MgSnZn2Te4 (C2/m)

MgSnZn2Te4 was modelled from CdSnZn2Te4 (C2/m; itself made from CdTe by substitution) by replacing Cd by Mg.

r2SCAN: meta-GGA DFT, gave the structure
HSE06: hybrid DFT, relaxed for itself
PBEsol: plane-wave DFT, relaxed for itself

Computing times, on virtual CPUs of a shared AMD EPYC server
Method | k-points | One run
r2SCAN | 9×9×5 | 2.2 min on 1 CPU
PBEsol | 9×9×5 | 86 s on 1 CPU
r2SCAN+SOC | 9×9×5 | 85 s on 6 CPUs
HSE06 | 7×7×4 | 52 s on 6 CPUs
One run is the wall time to compute the 8-atom cell from scratch, at fixed geometry with those k-points, plus any analysis of its bands, orbitals and charges, which differs between methods.

HSE06 tends to make a metal's bands too wide and its moments too large, so a GGA is often nearer to measurement. The density of states is a broadened average over interpolated bands, and can be 20% or more from the value at the Fermi level itself.

The crystal is monoclinic (C2/m). Its primitive cell in JSON:
{"lattice_angstrom": [[1.2172, -6.8747, -2.0975], [1.2172, -6.8747, 2.0975], [-7.2734, 0.0051, 0.0]], "species": ["Zn", "Zn", "Mg", "Sn", "Te", "Te", "Te", "Te"], "fractional": [[0.2564, 0.2564, 0.7503], [0.7436, 0.7436, 0.2497], [0.5, 0.5, 0.5], [0.0, 0.0, 0.0], [0.1317, 0.1317, 0.387], [0.6361, 0.6361, 0.8682], [0.3639, 0.3639, 0.1318], [0.8683, 0.8683, 0.613]]}

Property | Method and value
Formation energy (eV/atom) | r2SCAN gives −0.412, HSE06 gives −0.438, PBEsol gives −0.350
Volume per atom (Å³) | r2SCAN gives 26.22, HSE06 gives 26.17, PBEsol gives 25.33
Bulk modulus (GPa) | HSE06 gives 53, PBEsol gives 56
Density of states at E_F (states/eV per atom) | r2SCAN gives 0.13, HSE06 gives 0.09, PBEsol gives 0.15
Shear modulus (GPa) | HSE06 gives 24, PBEsol gives 27
Debye temperature from elasticity (K) | HSE06 gives 221, PBEsol gives 230

It has no band gap in r2SCAN. It has none in HSE06 either.

At 0 K, r2SCAN finds no imaginary vibration at the zone centre.